Relaxed structures: TiTaNbRh

In TiTaNbRh, one Ta atom in 8 was replaced by Zr or Mo. All runs used one cell of 32 atoms, in which the atoms and the lattice relaxed.

TiTaNbRh (F-43m), relaxed in PBEsol (VASP):
{"group": "F-43m", "cell": {"a": 6.318}, "sites": [["Nb", "4d", 0.25, 0.25, 0.75], ["Rh", "4c", 0.25, 0.25, 0.25], ["Ta", "4b", 0, 0, 0.5], ["Ti", "4a", 0, 0, 0]]}

Zr substituting for Ta in TiTaNbRh (F-43m), 1 in 8, relaxed in r2SCAN (VASP):
{"group": "F-43m", "cell": {"a": 12.767}, "sites": [["Nb", "16e", 0.1239, 0.1239, 0.6239], ["Nb", "16e", 0.125, 0.125, 0.125], ["Rh", "16e", 0.1238, 0.1238, 0.8762], ["Rh", "16e", 0.1252, 0.1252, 0.3748], ["Ta", "4c", 0.25, 0.25, 0.25], ["Ta", "24f", 0, 0, 0.2503], ["Ti", "4a", 0, 0, 0], ["Ti", "4b", 0, 0, 0.5], ["Ti", "24g", 0.0018, 0.25, 0.25], ["Zr", "4d", 0.25, 0.25, 0.75]]}

Zr substituting for Ta in TiTaNbRh (F-43m), 1 in 8, relaxed in PBEsol (VASP):
{"group": "F-43m", "cell": {"a": 12.661}, "sites": [["Nb", "16e", 0.124, 0.124, 0.624], ["Nb", "16e", 0.125, 0.125, 0.125], ["Rh", "16e", 0.1238, 0.1238, 0.8762], ["Rh", "16e", 0.1252, 0.1252, 0.3748], ["Ta", "4c", 0.25, 0.25, 0.25], ["Ta", "24f", 0, 0, 0.2504], ["Ti", "4a", 0, 0, 0], ["Ti", "4b", 0, 0, 0.5], ["Ti", "24g", 0.0017, 0.25, 0.25], ["Zr", "4d", 0.25, 0.25, 0.75]]}

Mo substituting for Ta in TiTaNbRh (F-43m), 1 in 8, relaxed in r2SCAN (VASP):
{"group": "F-43m", "cell": {"a": 12.722}, "sites": [["Mo", "4d", 0.25, 0.25, 0.75], ["Nb", "16e", 0.1254, 0.1254, 0.1254], ["Nb", "16e", 0.1273, 0.1273, 0.6273], ["Rh", "16e", 0.1239, 0.1239, 0.8761], ["Rh", "16e", 0.1244, 0.1244, 0.3756], ["Ta", "4c", 0.25, 0.25, 0.25], ["Ta", "24f", 0, 0, 0.2497], ["Ti", "4a", 0, 0, 0], ["Ti", "4b", 0, 0, 0.5], ["Ti", "24g", 0.0007, 0.25, 0.75]]}

Mo substituting for Ta in TiTaNbRh (F-43m), 1 in 8, relaxed in PBEsol (VASP):
{"group": "F-43m", "cell": {"a": 12.62}, "sites": [["Mo", "4d", 0.25, 0.25, 0.75], ["Nb", "16e", 0.1253, 0.1253, 0.1253], ["Nb", "16e", 0.1271, 0.1271, 0.6271], ["Rh", "16e", 0.1241, 0.1241, 0.8759], ["Rh", "16e", 0.1244, 0.1244, 0.3756], ["Ta", "4c", 0.25, 0.25, 0.25], ["Ta", "24f", 0, 0, 0.2497], ["Ti", "4a", 0, 0, 0], ["Ti", "4b", 0, 0, 0.5], ["Ti", "24g", 0.0009, 0.25, 0.75]]}
